Monoclinic Li3MnNi2O6 from first principles

The starting structure is Materials Project mp-756364.

VASP relaxed the atoms and the lattice in PBE+U, with PBE PAW potentials (Li_sv, O, Mn_pv, Ni_pv), a 520 eV cutoff, Gaussian smearing of 0.05 eV, U = 3.9 eV on Mn d, U = 6.2 eV on Ni d and 8×4×8 k-points along the computed cell's own vectors. r2SCAN was run once at that geometry, with no U, from the same starting spins. The spins are collinear and spin–orbit coupling is left out, so no moment has an orbital part. An atom's moment is the part within a sphere round it, so the atoms' moments needn't add up to the cell's. In a test, such moments on V to Ni lay typically 0.2 to 0.4 μB from measured ordered moments. In a test, a search of spin orders like the one below ended with antiparallel spins for three in four known antiferromagnets, and with parallel ones for seven in eight ferromagnets.

Computing times, on virtual CPUs of a shared Intel Xeon server
Method | k-points | Work | Runs | Total CPU time
PBE+U (VASP) | 8×4×8 | 1 cell of 12 atoms, relaxed | 14 | 19 h
r2SCAN (VASP) | 8×4×8 | 1 cell of 12 atoms, fixed geometry | 1 | 30 min
A total includes any relaxation, mostly from another method's geometry, and further runs for band edges, spin states, other properties or references, whose cells and meshes can differ.

In a metal, r2SCAN tends to overstate moments. The PBE+U formation energy is against the pure elements, each relaxed by the same method but with no U on Mn or Ni. It includes the fitted corrections of Wang et al. (2021) that the Materials Project uses: −0.687 eV for each O, −1.668 eV for each Mn and −2.541 eV for each Ni. In a test on known compounds, such values lay typically 0.05 eV per atom from measured enthalpies, and over 0.18 in one case of ten. It doesn't show whether the crystal is stable against other compounds.

The crystal is monoclinic, C2/m (No. 12), with a = 12.876 Å, b = 2.885 Å, c = 5.886 Å, β = 103.1°. These and the sites are of the conventional cell, and the computed one has 12 atoms.

Element | Site | Position | Spin moment in PBE+U (μB) | Spin moment in r2SCAN (μB)
Li | 2a | 0, 0, 0 | 0.00 | 0.00
Li | 4i | 0.6678, 0, 0.3269 | 0.00 | 0.00
O | 4i | 0.1545, 0, 0.5893 | −0.09 | 0.01
O | 4i | 0.1661, 0, 0.0708 | −0.08 | 0.07
O | 4i | 0.5024, 0, 0.2802 | −0.02 | 0.06
Mn | 2c | 0, 0, 1/2 | 3.16 | 2.92
Ni | 4i | 0.3320, 0, 0.1619 | 1.61 | 1.34

Net spin moment of the 12-atom cell: PBE+U gives 6.00 μB, r2SCAN gives 6.00 μB
Formation energy: PBE+U gives −1.786 eV/atom
Volume: PBE+U gives 8.87 Å³ per atom

In PBE+U the state given has parallel spins, and no gap or one of under 0.1 eV. Its spins started with sizes of 5 μB on Mn and 3 μB on Ni. The crystal was first relaxed from a start with parallel spins, and two other patterns of signs were then tried at that geometry. The first state is the one given. The nearest other had antiparallel spins that cancel, and lay 20 meV per atom of Mn or Ni above it. An order that wasn't tried may lie lower. The relaxation kept the symmetry of the atoms and their starting spins. Any distortions of under 0.02 Å were then averaged out.